Computed properties of Ca3La3Cd2 (R-3m)

Ca3La3Cd2 was derived from Ca3Pb (Pm-3m) by making a 1 + 1 superlattice of Ca and La (111) planes, then replacing Pb by Cd.

Method
We optimised the atoms and lattice with plane-wave PBEsol, keeping the symmetry. For comparison we relaxed it with the machine-learned potential SevenNet-l3i5.

Computing times, on virtual CPUs of a shared Intel Xeon (Granite Rapids) server
Method | k-points | One run
PBEsol | 6×6×6 | 27 s on 1 CPU
SevenNet-l3i5 | n/a | under 1 s on 1 CPU
One run is the wall time to compute the 8-atom cell from scratch, at fixed geometry with those k-points, plus any analysis of its bands, orbitals and charges, which differs between methods.

A machine-learned potential finds that this structure, once disturbed, distorts and gains at least 37 meV per atom. The density of states is a broadened average over interpolated bands, and can be 20% or more from the value at the Fermi level itself.

Structure
The crystal is trigonal (R-3m). Its primitive cell in JSON:
{"lattice_angstrom": [[0.0, 4.0322, 5.921], [-3.492, -2.0161, 5.921], [3.492, -2.0161, 5.921]], "species": ["La", "La", "La", "Ca", "Ca", "Ca", "Cd", "Cd"], "fractional": [[0.5, 0.0, 0.5], [0.5, 0.5, 0.0], [0.0, 0.5, 0.5], [0.0, 0.5, 0.0], [0.0, 0.0, 0.5], [0.5, 0.0, 0.0], [0.0, 0.0, 0.0], [0.5, 0.5, 0.5]]}

Properties
Formation energy (eV/atom): PBEsol gives −0.072, SevenNet-l3i5 gives −0.115
Volume per atom (Å³): PBEsol gives 31.26, SevenNet-l3i5 gives 33.30
Bulk modulus (GPa): PBEsol gives 30, SevenNet-l3i5 gives 24
Density of states within 0.4 eV of E_F (states/eV per atom): PBEsol gives 1.33
Shear modulus (GPa): PBEsol gives 10, SevenNet-l3i5 gives 11
Debye temperature from elasticity (K): PBEsol gives 153, SevenNet-l3i5 gives 159

It has no band gap in PBEsol.

Stability
At 0 K, PBEsol finds it unstable, with imaginary vibration at the zone centre (down to 57i cm⁻¹).